Relaxed structures: SrAl2TiO6

In SrAl2TiO6, every Sr atom was replaced by Mg, Ca or Ba. Each began in the structure of SrAl2TiO6, and the atoms and the lattice relaxed within its symmetry.

SrAl2TiO6 (P4/mmm), unstable to distortion according to a learned potential, relaxed in SCAN (VASP):
{"group": "P4/mmm", "cell": {"a": 3.658, "c": 7.29}, "sites": [["Al", "2g", 0, 0, 0.2557], ["O", "1a", 0, 0, 0], ["O", "1b", 0, 0, 0.5], ["O", "4i", 0, 0.5, 0.2841], ["Sr", "1c", 0.5, 0.5, 0], ["Ti", "1d", 0.5, 0.5, 0.5]]}

MgAl2TiO6 (P4/mmm), unstable to distortion according to a learned potential, relaxed in r2SCAN (VASP):
{"group": "P4/mmm", "cell": {"a": 3.576, "c": 7.241}, "sites": [["Al", "2g", 0, 0, 0.2517], ["Mg", "1c", 0.5, 0.5, 0], ["O", "1a", 0, 0, 0], ["O", "1b", 0, 0, 0.5], ["O", "4i", 0, 0.5, 0.2779], ["Ti", "1d", 0.5, 0.5, 0.5]]}

MgAl2TiO6 (P4/mmm), unstable to distortion according to a learned potential, relaxed in SCAN (VASP):
{"group": "P4/mmm", "cell": {"a": 3.57, "c": 7.236}, "sites": [["Al", "2g", 0, 0, 0.2516], ["Mg", "1c", 0.5, 0.5, 0], ["O", "1a", 0, 0, 0], ["O", "1b", 0, 0, 0.5], ["O", "4i", 0, 0.5, 0.2779], ["Ti", "1d", 0.5, 0.5, 0.5]]}

CaAl2TiO6 (P4/mmm), unstable to distortion according to a learned potential, relaxed in r2SCAN (VASP):
{"group": "P4/mmm", "cell": {"a": 3.621, "c": 7.26}, "sites": [["Al", "2g", 0, 0, 0.2536], ["Ca", "1c", 0.5, 0.5, 0], ["O", "1a", 0, 0, 0], ["O", "1b", 0, 0, 0.5], ["O", "4i", 0, 0.5, 0.2807], ["Ti", "1d", 0.5, 0.5, 0.5]]}

CaAl2TiO6 (P4/mmm), unstable to distortion according to a learned potential, relaxed in SCAN (VASP):
{"group": "P4/mmm", "cell": {"a": 3.614, "c": 7.248}, "sites": [["Al", "2g", 0, 0, 0.2532], ["Ca", "1c", 0.5, 0.5, 0], ["O", "1a", 0, 0, 0], ["O", "1b", 0, 0, 0.5], ["O", "4i", 0, 0.5, 0.2805], ["Ti", "1d", 0.5, 0.5, 0.5]]}

BaAl2TiO6 (P4/mmm), unstable to distortion according to a learned potential, relaxed in SCAN (VASP):
{"group": "P4/mmm", "cell": {"a": 3.722, "c": 7.384}, "sites": [["Al", "2g", 0, 0, 0.2605], ["Ba", "1c", 0.5, 0.5, 0], ["O", "1a", 0, 0, 0], ["O", "1b", 0, 0, 0.5], ["O", "4i", 0, 0.5, 0.2903], ["Ti", "1d", 0.5, 0.5, 0.5]]}

BaAl2TiO6 (P4/mmm), held on the lattice of SrAl2TiO6, relaxed in r2SCAN (VASP):
{"group": "P4/mmm", "cell": {"a": 3.665, "c": 7.307}, "sites": [["Al", "2g", 0, 0, 0.259], ["Ba", "1c", 0.5, 0.5, 0], ["O", "1a", 0, 0, 0], ["O", "1b", 0, 0, 0.5], ["O", "4i", 0, 0.5, 0.2896], ["Ti", "1d", 0.5, 0.5, 0.5]]}

BaAl2TiO6 (P4/mmm), held on the lattice of SrAl2TiO6, relaxed in PBEsol (VASP):
{"group": "P4/mmm", "cell": {"a": 3.662, "c": 7.311}, "sites": [["Al", "2g", 0, 0, 0.2581], ["Ba", "1c", 0.5, 0.5, 0], ["O", "1a", 0, 0, 0], ["O", "1b", 0, 0, 0.5], ["O", "4i", 0, 0.5, 0.2898], ["Ti", "1d", 0.5, 0.5, 0.5]]}

BaAl2TiO6 (P4/mmm), held on the lattice of SrAl2TiO6, relaxed in SCAN (VASP):
{"group": "P4/mmm", "cell": {"a": 3.658, "c": 7.291}, "sites": [["Al", "2g", 0, 0, 0.2589], ["Ba", "1c", 0.5, 0.5, 0], ["O", "1a", 0, 0, 0], ["O", "1b", 0, 0, 0.5], ["O", "4i", 0, 0.5, 0.2896], ["Ti", "1d", 0.5, 0.5, 0.5]]}
